Relaxed structures: Ti4C2PSe

In Ti4C2PSe, one C atom in 8 was replaced by B, Si or Ge. All runs used one cell of 32 atoms, in which the atoms and the lattice relaxed.

Ti4C2PSe (P-6m2), relaxed in N12 (VASP):
{"group": "P-6m2", "cell": {"a": 3.153, "c": 11.414}, "sites": [["C", "2i", "2/3", "1/3", 0.2452], ["P", "1a", 0, 0, 0], ["Se", "1d", "1/3", "2/3", 0.5], ["Ti", "2g", 0, 0, 0.342], ["Ti", "2h", "1/3", "2/3", 0.1457]]}

Ti4C2PSe (P-6m2), relaxed in r2SCAN+D3(BJ)-ATM (our DFT code):
{"group": "P-6m2", "cell": {"a": 3.214, "c": 11.502}, "sites": [["C", "2h", "1/3", "2/3", 0.246], ["P", "1a", 0, 0, 0], ["Se", "1f", "2/3", "1/3", 0.5], ["Ti", "2g", 0, 0, 0.3416], ["Ti", "2i", "2/3", "1/3", 0.1458]]}

B substituting for C in Ti4C2PSe (P-6m2), 1 in 8, relaxed in r2SCAN (our DFT code):
{"group": "P3m1", "cell": {"a": 6.477, "c": 11.545}, "sites": [["B", "1a", 0, 0, 0.2461], ["C", "1a", 0, 0, 0.7541], ["C", "3d", 0.0002, 0.5001, 0.7539], ["C", "3d", 0.5001, 0.0002, 0.246], ["P", "1c", "2/3", "1/3", 0.9985], ["P", "3d", 0.1667, 0.3334, 0.9996], ["Se", "1b", "1/3", "2/3", 0.5013], ["Se", "3d", 0.3338, 0.1669, 0.5004], ["Ti", "1b", "1/3", "2/3", 0.1453], ["Ti", "1b", "1/3", "2/3", 0.8539], ["Ti", "1c", "2/3", "1/3", 0.3411], ["Ti", "1c", "2/3", "1/3", 0.6591], ["Ti", "3d", 0.1663, 0.3327, 0.6591], ["Ti", "3d", 0.1692, 0.3383, 0.3436], ["Ti", "3d", 0.3327, 0.1664, 0.8541], ["Ti", "3d", 0.3386, 0.1693, 0.1435]]}

B substituting for C in Ti4C2PSe (P-6m2), 1 in 8, relaxed in PBEsol (our DFT code):
{"group": "P3m1", "cell": {"a": 6.392, "c": 11.512}, "sites": [["B", "1a", 0, 0, 0.2461], ["C", "1a", 0, 0, 0.7541], ["C", "3d", 0.0002, 0.5001, 0.754], ["C", "3d", 0.5001, 0.0002, 0.2459], ["P", "1c", "2/3", "1/3", 0.9985], ["P", "3d", 0.1666, 0.3332, 0.9996], ["Se", "1b", "1/3", "2/3", 0.5013], ["Se", "3d", 0.3338, 0.1669, 0.5004], ["Ti", "1b", "1/3", "2/3", 0.1463], ["Ti", "1b", "1/3", "2/3", 0.8529], ["Ti", "1c", "2/3", "1/3", 0.3419], ["Ti", "1c", "2/3", "1/3", 0.6583], ["Ti", "3d", 0.1663, 0.3326, 0.6582], ["Ti", "3d", 0.1695, 0.3389, 0.3446], ["Ti", "3d", 0.3327, 0.1663, 0.853], ["Ti", "3d", 0.3393, 0.1696, 0.1444]]}

B substituting for C in Ti4C2PSe (P-6m2), 1 in 8, relaxed in N12 (VASP):
{"group": "P3m1", "cell": {"a": 6.328, "c": 11.426}, "sites": [["B", "1a", 0, 0, 0.245], ["C", "1a", 0, 0, 0.755], ["C", "3d", 0.0002, 0.5001, 0.7548], ["C", "3d", 0.5, 0.0001, 0.2451], ["P", "1c", "2/3", "1/3", 0.9981], ["P", "3d", 0.1665, 0.3331, 0.9997], ["Se", "1b", "1/3", "2/3", 0.5015], ["Se", "3d", 0.3338, 0.1669, 0.5004], ["Ti", "1b", "1/3", "2/3", 0.1453], ["Ti", "1b", "1/3", "2/3", 0.8539], ["Ti", "1c", "2/3", "1/3", 0.3416], ["Ti", "1c", "2/3", "1/3", 0.6585], ["Ti", "3d", 0.1662, 0.3325, 0.6584], ["Ti", "3d", 0.1698, 0.3397, 0.3449], ["Ti", "3d", 0.3326, 0.1663, 0.854], ["Ti", "3d", 0.3398, 0.1699, 0.1431]]}

B substituting for C in Ti4C2PSe (P-6m2), 1 in 8, relaxed in HSE06 (our DFT code):
{"group": "P3m1", "cell": {"a": 6.422, "c": 11.503}, "sites": [["B", "1a", 0, 0, 0.246], ["C", "1a", 0, 0, 0.7545], ["C", "3d", 0.0003, 0.5001, 0.7543], ["C", "3d", 0.5002, 0.0003, 0.2457], ["P", "1c", "2/3", "1/3", 0.9986], ["P", "3d", 0.1667, 0.3335, 0.9996], ["Se", "1b", "1/3", "2/3", 0.5011], ["Se", "3d", 0.3338, 0.1669, 0.5004], ["Ti", "1b", "1/3", "2/3", 0.1454], ["Ti", "1b", "1/3", "2/3", 0.8536], ["Ti", "1c", "2/3", "1/3", 0.3412], ["Ti", "1c", "2/3", "1/3", 0.659], ["Ti", "3d", 0.1663, 0.3326, 0.659], ["Ti", "3d", 0.1693, 0.3385, 0.3439], ["Ti", "3d", 0.3328, 0.1664, 0.8537], ["Ti", "3d", 0.3386, 0.1693, 0.1436]]}

Si substituting for C in Ti4C2PSe (P-6m2), 1 in 8, relaxed in r2SCAN (our DFT code):
{"group": "P3m1", "cell": {"a": 6.558, "c": 11.558}, "sites": [["C", "1a", 0, 0, 0.7543], ["C", "3d", 0.0003, 0.5002, 0.7543], ["C", "3d", 0.5008, 0.0015, 0.245], ["P", "1c", "2/3", "1/3", 0.9933], ["P", "3d", 0.1668, 0.3336, 0.9989], ["Se", "1b", "1/3", "2/3", 0.5087], ["Se", "3d", 0.3349, 0.1674, 0.5014], ["Si", "1a", 0, 0, 0.2471], ["Ti", "1b", "1/3", "2/3", 0.1429], ["Ti", "1b", "1/3", "2/3", 0.8534], ["Ti", "1c", "2/3", "1/3", 0.341], ["Ti", "1c", "2/3", "1/3", 0.6598], ["Ti", "3d", 0.1654, 0.3308, 0.6603], ["Ti", "3d", 0.182, 0.3639, 0.3478], ["Ti", "3d", 0.3312, 0.1656, 0.8534], ["Ti", "3d", 0.3566, 0.1783, 0.1386]]}

Si substituting for C in Ti4C2PSe (P-6m2), 1 in 8, relaxed in PBEsol (our DFT code):
{"group": "P3m1", "cell": {"a": 6.474, "c": 11.516}, "sites": [["C", "1a", 0, 0, 0.7544], ["C", "3d", 0.0003, 0.5001, 0.7544], ["C", "3d", 0.5005, 0.0009, 0.2451], ["P", "1c", "2/3", "1/3", 0.9928], ["P", "3d", 0.1666, 0.3333, 0.999], ["Se", "1b", "1/3", "2/3", 0.5085], ["Se", "3d", 0.3348, 0.1674, 0.5012], ["Si", "1a", 0, 0, 0.2463], ["Ti", "1b", "1/3", "2/3", 0.1445], ["Ti", "1b", "1/3", "2/3", 0.8524], ["Ti", "1c", "2/3", "1/3", 0.3417], ["Ti", "1c", "2/3", "1/3", 0.6593], ["Ti", "3d", 0.1654, 0.3307, 0.6596], ["Ti", "3d", 0.1814, 0.3627, 0.3491], ["Ti", "3d", 0.3311, 0.1656, 0.8525], ["Ti", "3d", 0.3578, 0.1789, 0.1391]]}

Si substituting for C in Ti4C2PSe (P-6m2), 1 in 8, relaxed in N12 (VASP):
{"group": "P3m1", "cell": {"a": 6.407, "c": 11.431}, "sites": [["C", "1a", 0, 0, 0.7552], ["C", "3d", 0.0004, 0.5002, 0.7552], ["C", "3d", 0.5003, 0.0007, 0.2443], ["P", "1c", "2/3", "1/3", 0.992], ["P", "3d", 0.1664, 0.3329, 0.9991], ["Se", "1b", "1/3", "2/3", 0.5087], ["Se", "3d", 0.3348, 0.1674, 0.5013], ["Si", "1a", 0, 0, 0.245], ["Ti", "1b", "1/3", "2/3", 0.1437], ["Ti", "1b", "1/3", "2/3", 0.8536], ["Ti", "1c", "2/3", "1/3", 0.3413], ["Ti", "1c", "2/3", "1/3", 0.6596], ["Ti", "3d", 0.1652, 0.3305, 0.6598], ["Ti", "3d", 0.1809, 0.3618, 0.3495], ["Ti", "3d", 0.3308, 0.1654, 0.8535], ["Ti", "3d", 0.3574, 0.1787, 0.1377]]}

Si substituting for C in Ti4C2PSe (P-6m2), 1 in 8, relaxed in HSE06 (our DFT code):
{"group": "P3m1", "cell": {"a": 6.504, "c": 11.514}, "sites": [["C", "1a", 0, 0, 0.7547], ["C", "3d", 0.0003, 0.5002, 0.7546], ["C", "3d", 0.501, 0.002, 0.2446], ["P", "1c", "2/3", "1/3", 0.9935], ["P", "3d", 0.1669, 0.3338, 0.9989], ["Se", "1b", "1/3", "2/3", 0.5086], ["Se", "3d", 0.3348, 0.1674, 0.5014], ["Si", "1a", 0, 0, 0.2477], ["Ti", "1b", "1/3", "2/3", 0.1432], ["Ti", "1b", "1/3", "2/3", 0.8531], ["Ti", "1c", "2/3", "1/3", 0.3409], ["Ti", "1c", "2/3", "1/3", 0.6596], ["Ti", "3d", 0.1653, 0.3307, 0.6602], ["Ti", "3d", 0.1823, 0.3645, 0.348], ["Ti", "3d", 0.3313, 0.1657, 0.8531], ["Ti", "3d", 0.3563, 0.1781, 0.1387]]}

Ge substituting for C in Ti4C2PSe (P-6m2), 1 in 8, relaxed in r2SCAN (our DFT code):
{"group": "P3m1", "cell": {"a": 6.574, "c": 11.556}, "sites": [["C", "1a", 0, 0, 0.7544], ["C", "3d", 0.0003, 0.5002, 0.7543], ["C", "3d", 0.5009, 0.0018, 0.2447], ["Ge", "1a", 0, 0, 0.2483], ["P", "1c", "2/3", "1/3", 0.9923], ["P", "3d", 0.1668, 0.3336, 0.9988], ["Se", "1b", "1/3", "2/3", 0.51], ["Se", "3d", 0.335, 0.1675, 0.5014], ["Ti", "1b", "1/3", "2/3", 0.1424], ["Ti", "1b", "1/3", "2/3", 0.8535], ["Ti", "1c", "2/3", "1/3", 0.3411], ["Ti", "1c", "2/3", "1/3", 0.6597], ["Ti", "3d", 0.1653, 0.3306, 0.6606], ["Ti", "3d", 0.1846, 0.3692, 0.3482], ["Ti", "3d", 0.331, 0.1655, 0.8533], ["Ti", "3d", 0.3596, 0.1798, 0.138]]}

Ge substituting for C in Ti4C2PSe (P-6m2), 1 in 8, relaxed in PBEsol (our DFT code):
{"group": "P3m1", "cell": {"a": 6.49, "c": 11.511}, "sites": [["C", "1a", 0, 0, 0.7545], ["C", "3d", 0.0003, 0.5001, 0.7544], ["C", "3d", 0.5005, 0.0011, 0.2448], ["Ge", "1a", 0, 0, 0.2474], ["P", "1c", "2/3", "1/3", 0.9917], ["P", "3d", 0.1666, 0.3332, 0.9989], ["Se", "1b", "1/3", "2/3", 0.51], ["Se", "3d", 0.3348, 0.1674, 0.5012], ["Ti", "1b", "1/3", "2/3", 0.144], ["Ti", "1b", "1/3", "2/3", 0.8525], ["Ti", "1c", "2/3", "1/3", 0.3417], ["Ti", "1c", "2/3", "1/3", 0.6592], ["Ti", "3d", 0.1652, 0.3305, 0.6599], ["Ti", "3d", 0.1839, 0.3678, 0.3496], ["Ti", "3d", 0.331, 0.1655, 0.8524], ["Ti", "3d", 0.3607, 0.1803, 0.1384]]}

Ge substituting for C in Ti4C2PSe (P-6m2), 1 in 8, relaxed in N12 (VASP):
{"group": "P3m1", "cell": {"a": 6.424, "c": 11.426}, "sites": [["C", "1a", 0, 0, 0.7553], ["C", "3d", 0.0004, 0.5002, 0.7553], ["C", "3d", 0.5004, 0.0008, 0.244], ["Ge", "1a", 0, 0, 0.2461], ["P", "1c", "2/3", "1/3", 0.9909], ["P", "3d", 0.1664, 0.3327, 0.999], ["Se", "1b", "1/3", "2/3", 0.5101], ["Se", "3d", 0.3347, 0.1674, 0.5012], ["Ti", "1b", "1/3", "2/3", 0.1431], ["Ti", "1b", "1/3", "2/3", 0.8537], ["Ti", "1c", "2/3", "1/3", 0.3412], ["Ti", "1c", "2/3", "1/3", 0.6596], ["Ti", "3d", 0.1651, 0.3302, 0.6601], ["Ti", "3d", 0.1835, 0.3669, 0.35], ["Ti", "3d", 0.3306, 0.1653, 0.8534], ["Ti", "3d", 0.3603, 0.1802, 0.137]]}

Ge substituting for C in Ti4C2PSe (P-6m2), 1 in 8, relaxed in r2SCAN+D3(BJ)-ATM (our DFT code):
{"group": "P3m1", "cell": {"a": 6.549, "c": 11.519}, "sites": [["C", "1a", 0, 0, 0.7544], ["C", "3d", 0.0003, 0.5002, 0.7543], ["C", "3d", 0.5009, 0.0018, 0.2448], ["Ge", "1a", 0, 0, 0.2482], ["P", "1c", "2/3", "1/3", 0.9922], ["P", "3d", 0.1668, 0.3335, 0.9988], ["Se", "1b", "1/3", "2/3", 0.5101], ["Se", "3d", 0.3349, 0.1674, 0.5014], ["Ti", "1b", "1/3", "2/3", 0.1425], ["Ti", "1b", "1/3", "2/3", 0.8535], ["Ti", "1c", "2/3", "1/3", 0.3413], ["Ti", "1c", "2/3", "1/3", 0.6595], ["Ti", "3d", 0.1653, 0.3306, 0.6604], ["Ti", "3d", 0.1844, 0.3688, 0.3486], ["Ti", "3d", 0.331, 0.1655, 0.8533], ["Ti", "3d", 0.3595, 0.1797, 0.1379]]}

Ge substituting for C in Ti4C2PSe (P-6m2), 1 in 8, relaxed in HSE06 (our DFT code):
{"group": "P3m1", "cell": {"a": 6.521, "c": 11.511}, "sites": [["C", "1a", 0, 0, 0.7548], ["C", "3d", 0.0003, 0.5002, 0.7547], ["C", "3d", 0.5012, 0.0024, 0.2442], ["Ge", "1a", 0, 0, 0.249], ["P", "1c", "2/3", "1/3", 0.9924], ["P", "3d", 0.1668, 0.3337, 0.9988], ["Se", "1b", "1/3", "2/3", 0.5102], ["Se", "3d", 0.3348, 0.1674, 0.5014], ["Ti", "1b", "1/3", "2/3", 0.1425], ["Ti", "1b", "1/3", "2/3", 0.8532], ["Ti", "1c", "2/3", "1/3", 0.341], ["Ti", "1c", "2/3", "1/3", 0.6595], ["Ti", "3d", 0.1652, 0.3305, 0.6606], ["Ti", "3d", 0.1851, 0.3702, 0.3484], ["Ti", "3d", 0.3312, 0.1656, 0.853], ["Ti", "3d", 0.3593, 0.1796, 0.138]]}
